Crystal record: Sb3As5Se12 (Pm)

Sb3As5Se12 was derived from Sb2Se3 (Pnma) by replacing 62.5% of the Sb by As in an ordered pattern.

We optimised the atoms and lattice with plane-wave HSE06+D3 in VASP, keeping the symmetry. For comparison we relaxed it with r2SCAN+D3(BJ) (VASP) and the machine-learned potential PET-OMat-S+D3(BJ).

Computing times, on virtual CPUs of a shared Intel Xeon server
Method | k-points | One run
HSE06+D3 (VASP) | 1×3×1 | 9.5 min on 1 CPU
r2SCAN+D3(BJ) (VASP) | 2×5×2 | 4.4 min on 2 CPUs
r2SCAN+rVV10 (VASP) | 2×5×2 | 9.1 min on 1 CPU
DD-RSH-CAM (VASP) | 1×3×1 | 3.8 min on 2 CPUs
PET-OMat-S+D3(BJ) | n/a | under 1 s on 1 CPU
One run is the wall time to compute the 20-atom cell from scratch, at fixed geometry with those k-points, plus any analysis of its bands, orbitals and charges, which differs between methods. One run of DD-RSH-CAM (VASP) leaves out the run for its permittivity. Semilocal runs correct the energies, forces and stresses of HSE06+D3 (VASP) for a coarse k-mesh, and a single run's time leaves them out.

Spin-orbit coupling is left out of the properties listed below, though the crystal holds Sb. HSE06+D3 (VASP): In tests on layered crystals, this functional mostly had a layer's own lattice within 1%, but put the layers 2 to 3% too far apart. The HSE06+D3 k-mesh is coarse, which can put its gap about 0.1 eV off.

Band gap (eV): HSE06+D3 gives 0.97, r2SCAN+D3(BJ) gives 0.59
Formation energy (eV/atom): r2SCAN+D3(BJ) gives −0.159, PET-OMat-S+D3(BJ) gives −0.150
Volume per atom (Å³): HSE06+D3 gives 25.98, r2SCAN+D3(BJ) gives 25.93, PET-OMat-S+D3(BJ) gives 24.95
Bulk modulus (GPa): PET-OMat-S+D3(BJ) gives 27

At 0 K, PET-OMat-S+D3(BJ) finds it unstable, with imaginary vibration in a supercell of 80 atoms (down to 31i cm⁻¹). Its HSE06+D3 energy of mixing from Sb2Se3 and As2Se3 in the Pnma structure is +13 meV/atom.

The crystal is monoclinic (Pm). Its primitive cell in POSCAR format:
Sb3As5Se12
1.0
12.0966 0 -0.0124
0 3.7901 0
-0.0106 0 11.3339
Se Sb As
12 3 5
Direct
0.0479 0.25 0.6333
0.948 0.75 0.373
0.4556 0.75 0.1343
0.5574 0.25 0.8759
0.2005 0.25 0.3257
0.7849 0.75 0.7024
0.2947 0.75 0.8003
0.7074 0.25 0.1804
0.3814 0.25 0.5508
0.6369 0.75 0.4402
0.1385 0.75 0.0482
0.875 0.25 0.945
0.0382 0.25 0.1667
0.3624 0.25 0.9654
0.8546 0.25 0.5399
0.9485 0.75 0.8237
0.4527 0.75 0.6711
0.5597 0.25 0.3231
0.6298 0.75 0.0365
0.1259 0.75 0.4641